K2AlH5 (P4/mmm)

The starting structure is a calculated one, made by putting other elements into a structure from the Materials Project or the Crystallography Open Database and relaxing it with the learned potential PET-OMat.

The geometry is from HSE06 (VASP, 520 eV cutoff) under symmetry constraints. Single-point runs followed with G0W0@r2SCAN (VASP). Values from r2SCAN (VASP) follow a separate relaxation.

Computing times, on virtual CPUs of a shared Intel Xeon server
Method | k-points | One run
HSE06 (VASP) | 4×4×7 | not given
r2SCAN (VASP) | 4×4×7 | not given
SCAN (GPAW) | 4×4×7 | 50 s on 2 CPUs
r2SCANh (VASP) | 3×3×5 | not given
G0W0@r2SCAN (VASP) | 3×3×4 | not given
evGW0@PBEsol (VASP) | 2×2×4 | not given
RPA@r2SCAN (VASP) | n/a | not given
G0W0+BSE (VASP) | 5×5×8 | not given
One run is the wall time to compute the 8-atom cell from scratch, at fixed geometry with those k-points, plus any analysis of its bands, orbitals and charges, which differs between methods. Semilocal runs correct the energies, forces and stresses of r2SCANh (VASP) for a coarse k-mesh, and a single run's time leaves them out. The time of a method with +BSE in its name includes its semilocal bands and screening, but not the run whose gap it borrows. The RPA's time for a cell covers about twenty starts of its program, on the primitive cell and several k-meshes, which count as one run.

The G0W0@r2SCAN gap is rough, as its basis and k-mesh aren't fully converged.

data_K2AlH5
_symmetry_space_group_name_H-M 'P4/mmm'
_symmetry_Int_Tables_number 123
_cell_length_a 5.849
_cell_length_b 5.849
_cell_length_c 3.629
_cell_angle_alpha 90
_cell_angle_beta 90
_cell_angle_gamma 90
loop_
_atom_site_label
_atom_site_fract_x
_atom_site_fract_y
_atom_site_fract_z
H1 0 0 0.5
H2 0.2096 0.2096 0
Al1 0 0 0
K1 0 0.5 0.5

Property | HSE06 | G0W0@r2SCAN | r2SCAN
Band gap (eV) | 3.28 | 4.81 | 2.74
Formation energy (eV/atom) | −0.263 | n/a | −0.319
Volume per atom (Å³) | 15.52 | n/a | 15.34
Harmonic-mean electron mass (m_e) | n/a | n/a | 0.502

In HSE06 the gap is indirect. The self-consistent evGW0@PBEsol in the program VASP gives a band gap of 4.85 eV. PBEsol+D3(BJ) in the program GPAW disagrees on the volume per atom, giving 14.02 Å³. Local-orbital LDA in the program SIESTA disagrees on the volume per atom, giving 14.10 Å³. Excitons were added by the Bethe-Salpeter equation (G0W0+BSE, in VASP), on r2SCAN bands moved rigidly to the gap of G0W0@r2SCAN. In tests, such excitons' binding energies lay 10 to 90% above those of published calculations. The ions are held still. In a polar crystal their screening weakens the real binding, at times severalfold if it is well under 1 eV. The equation's k-mesh and limited bands can put its refractive index 5% off, or 10% near the absorption edge. Too narrow a borrowed gap puts the excitons too low by as much, and an index too high. In G0W0+BSE, the lowest direct exciton's binding energy is 0.88 eV and the mean refractive index at 589 nm is 1.74. The binding energy counts from the smallest direct gap, and that exciton is dark or weak.

At 0 K, PBEsol in the program Quantum ESPRESSO finds no imaginary vibration at the zone centre. The RPA's numerical error is about 5 meV per atom in a crystal with a clear gap and 15 in one without, or at times three times that, so it doesn't resolve smaller differences. In RPA@r2SCAN (VASP), at the HSE06 geometry, this crystal's formation energy from the elements is −0.316 eV/atom.